Relaxed structures: BaSrZr2O6

In BaSrZr2O6, a fraction x of the Zr atoms was replaced by Hf. Every composition used one cell of 10 atoms with 2 of these sites, and the atoms and the lattice relaxed.

BaSrHfZrO6 (P2/m), unstable to distortion according to a learned potential, relaxed in PBE:
{"group": "P2/m", "cell": {"a": 5.893, "b": 4.205, "c": 5.895, "beta": 90.34}, "sites": [["Ba", "1b", 0, 0.5, 0], ["Hf", "1c", 0, 0, 0.5], ["O", "1e", 0.5, 0.5, 0], ["O", "1f", 0, 0.5, 0.5], ["O", "2m", 0.2184, 0, 0.7802], ["O", "2m", 0.2858, 0, 0.2874], ["Sr", "1h", 0.5, 0.5, 0.5], ["Zr", "1d", 0.5, 0, 0]]}

BaSrHf2O6 (Cmmm), unstable to distortion according to a learned potential, relaxed in PBE:
{"group": "Cmmm", "cell": {"a": 8.299, "b": 8.345, "c": 4.192}, "sites": [["Ba", "2d", 0, 0, 0.5], ["Hf", "4e", 0.25, 0.25, 0], ["O", "4f", 0.25, 0.25, 0.5], ["O", "4g", 0.2164, 0.5, 0], ["O", "4i", 0, 0.2221, 0], ["Sr", "2c", 0, 0.5, 0.5]]}
